Relaxed structures: HfWO4

In HfWO4, every W atom was replaced by V, Nb or Mo. Each began in the structure of HfWO4, and the atoms and the lattice relaxed within its symmetry.

HfWO4 (Pc), relaxed in PBEsol (VASP):
{"group": "Pc", "cell": {"a": 5.005, "b": 5.011, "c": 5.284, "beta": 102.45}, "sites": [["Hf", "2a", 0.2878, 0.1968, 0.7089], ["O", "2a", 0.0553, 0.0747, 0.3517], ["O", "2a", 0.4404, 0.499, 0.9868], ["O", "2a", 0.5744, 0.0009, 0.0165], ["O", "2a", 0.9234, 0.4272, 0.6388], ["W", "2a", 0.7187, 0.2965, 0.2974]]}

HfNbO4 (Pc), relaxed in PBEsol (VASP):
{"group": "Pc", "cell": {"a": 5.043, "b": 5.089, "c": 5.244, "beta": 101.85}, "sites": [["Hf", "2a", 0.2841, 0.1994, 0.7079], ["Nb", "2a", 0.721, 0.2997, 0.2937], ["O", "2a", 0.0613, 0.082, 0.3441], ["O", "2a", 0.4402, 0.4972, 0.986], ["O", "2a", 0.5675, 0.0041, 0.0191], ["O", "2a", 0.9259, 0.4173, 0.6492]]}

HfVO4 (Pc), held on the lattice of HfWO4, spin-polarized, relaxed in PBEsol (VASP):
{"group": "Pc", "cell": {"a": 5.004, "b": 5.012, "c": 5.284, "beta": 102.45}, "sites": [["Hf", "2a", 0.2752, 0.2009, 0.7242], ["O", "2a", 0.0333, 0.0666, 0.3632], ["O", "2a", 0.4738, 0.4695, 0.4605], ["O", "2a", 0.5246, 0.0537, 0.0812], ["O", "2a", 0.9514, 0.4714, 0.5993], ["V", "2a", 0.7418, 0.3262, 0.2715]]}
